Computed properties of InCo3BiS2 (R-3m)

The starting structure is that of Ni3Sn2S2 (R-3m), with Ni replaced by Co and Sn replaced by equal parts of In and Bi in one ordered arrangement.

The geometry is from PBEsol (VASP, 450 eV cutoff) under symmetry constraints. Single-point runs followed with revTPSS (VASP). Values from the machine-learned potential MACE-MPA-0 follow a separate relaxation.

Computing times, on virtual CPUs of a shared server
Method | k-points | One run
PBEsol (VASP) | 9×9×9 | 3.4 min on 2 CPUs
revTPSS (VASP) | 9×9×9 | 4.1 min on 12 CPUs
MACE-MPA-0 | n/a | under 1 s on 1 CPU
One run is the wall time to compute the 7-atom cell from scratch, at fixed geometry with those k-points, plus any analysis of its bands, orbitals and charges, which differs between methods.

The density of states is a broadened average over interpolated bands, and can be 20% or more from the value at the Fermi level itself. The formation energy's elemental references include the S8 molecule. The spins were started parallel, and another order may lie lower.

Property | PBEsol | MACE-MPA-0 | revTPSS
Formation energy (eV/atom) | −0.346 | −0.259 | n/a
Spin moment per atom (μB) | 0.12 | n/a | 0.14
Volume per atom (Å³) | 15.60 | 16.61 | n/a
Bulk modulus (GPa) | n/a | 86 | n/a
Density of states at E_F (states/eV per atom) | 0.49 | n/a | 0.34

It has no band gap in PBEsol, and the states at the Fermi level are mainly Co d.

At 0 K, MACE-MPA-0 finds no imaginary vibration in a supercell of 56 atoms.

The crystal is trigonal (R-3m). Its primitive cell in extended XYZ format, in Å:
7
Lattice="0 3.0876 4.4099 -2.674 -1.5438 4.4099 2.674 -1.5438 4.4099" pbc="T T T"
S 0 0 2.916
S 0 0 10.314
Co -1.337 0.772 4.41
Co 0 -1.544 4.41
Co 1.337 0.772 4.41
In 0 0 6.615
Bi 0 0 0